Relaxed structures: CuInO3

A uniaxial stress strained CuInO3 along [0001]. Positive strain is tensile. Indices refer to the conventional cell of the ordered crystal (R3m). The atoms and the rest of the lattice relaxed, so that the only stress is the imposed one.

CuInO3 (R3m), unstable to distortion according to a learned potential, relaxed in PBEsol (GPAW):
{"group": "R3m", "cell": {"a": 3.4, "c": 16.965}, "sites": [["Cu", "3a", 0, 0, 0.0029], ["In", "3a", 0, 0, 0.4982], ["O", "3a", 0, 0, 0.1124], ["O", "3a", 0, 0, 0.343], ["O", "3a", 0, 0, 0.8931]]}

CuInO3 (R3m), -0.8% uniaxial strain along [0001], relaxed in PBEsol (GPAW):
{"group": "R3m", "cell": {"a": 3.41, "c": 16.83}, "sites": [["Cu", "3a", 0, 0, 0.0029], ["In", "3a", 0, 0, 0.4979], ["O", "3a", 0, 0, 0.1127], ["O", "3a", 0, 0, 0.3434], ["O", "3a", 0, 0, 0.8927]]}

CuInO3 (R3m), -1.6% uniaxial strain along [0001], relaxed in PBEsol (GPAW):
{"group": "R3m", "cell": {"a": 3.421, "c": 16.694}, "sites": [["Cu", "3a", 0, 0, 0.9971], ["In", "3a", 0, 0, 0.5024], ["O", "3a", 0, 0, 0.1077], ["O", "3a", 0, 0, 0.6562], ["O", "3a", 0, 0, 0.8869]]}

CuInO3 (R3m), -2.4% uniaxial strain along [0001], relaxed in PBEsol (GPAW):
{"group": "R3m", "cell": {"a": 3.432, "c": 16.558}, "sites": [["Cu", "3a", 0, 0, 0.0029], ["In", "3a", 0, 0, 0.4973], ["O", "3a", 0, 0, 0.1135], ["O", "3a", 0, 0, 0.3441], ["O", "3a", 0, 0, 0.8918]]}

CuInO3 (R3m), -2.4% uniaxial strain along [0001], other dimensions held, relaxed in PBEsol (GPAW):
{"group": "R3m", "cell": {"a": 3.4, "c": 16.558}, "sites": [["Cu", "3a", 0, 0, 0.0029], ["In", "3a", 0, 0, 0.4979], ["O", "3a", 0, 0, 0.1132], ["O", "3a", 0, 0, 0.3434], ["O", "3a", 0, 0, 0.8922]]}
